Computed properties of CsK2Li3Se3O12 (Imm2)

CsK2Li3Se3O12 was modelled from CsLiSeO4 (F-43m) by replacing 66.7% of the Cs by K in an ordered pattern.

The geometry is from HSE06 (our DFT code, 420 eV cutoff) under symmetry constraints. Values from r2SCAN (our DFT code) and the machine-learned potential SevenNet-0 follow a separate relaxation.

Computing times, on virtual CPUs of a shared AMD EPYC server
Method | k-points | One run
HSE06 (our DFT code) | 4×4×4 | 1.8 min on 6 CPUs
r2SCAN (our DFT code) | 4×4×4 | 2.1 min on 1 CPU
SCAN+rVV10 (VASP) | 4×4×4 | not given
r2SCAN+D3(BJ)-ATM (our DFT code) | 4×4×4 | 1.7 min on 1 CPU
RS-DDH (VASP) | 2×2×2 | not given
SevenNet-0 | n/a | under 1 s on 1 CPU
One run is the wall time to compute the 21-atom cell from scratch, at fixed geometry with those k-points, plus any analysis of its bands, orbitals and charges, which differs between methods. One run of RS-DDH (VASP) leaves out the run for its permittivity.

A machine-learned potential finds that this structure, once disturbed, distorts and gains at least 38 meV per atom. A review of the runs doubts the formation energy, band gap, harmonic-mean electron mass and volume per atom from PBEsol (our DFT code) and r2SCAN (our DFT code), as the cell's symmetry or starting geometry may have kept it from a lower structure.

Orthorhombic, Imm2 (No. 44), with a = 5.752 Å, b = 17.183 Å, c = 7.969 Å
Li 4d (0, 0.1678, 0.251), 2b (0, 1/2, 0.253)
O 4d (0, 0.2684, 0.348), 4d (0, 0.0777, 0.384), 4d (0, 0.4195, 0.421), 8e (0.269, 0.1809, 0.114), 4c (0.231, 0, 0.620)
Se 4d (0, 0.3322, 0.499), 2a (0, 0, 0.503)
K 4d (0, 0.3143, 0.993)
Cs 2a (0, 0, 0.004)

K has 3 O at 2.93 Å.

At 0 K, PBEsol in our DFT code finds it unstable, with imaginary vibration at the zone centre (down to 120i cm⁻¹).

Method | Band gap (eV) | Formation energy (eV/atom) | Volume per atom (Å³) | Harmonic-mean electron mass (m_e)
HSE06 | 5.96 | −1.444 | 18.75 | 0.585
r2SCAN | 4.77 | −1.514 | 18.68 | 0.632
SevenNet-0 | n/a | −1.424 | 19.53 | n/a

In HSE06 the gap is nearly direct in this ordered cell. The hybrid RS-DDH in the program VASP disagrees on the band gap, giving 8.57 eV.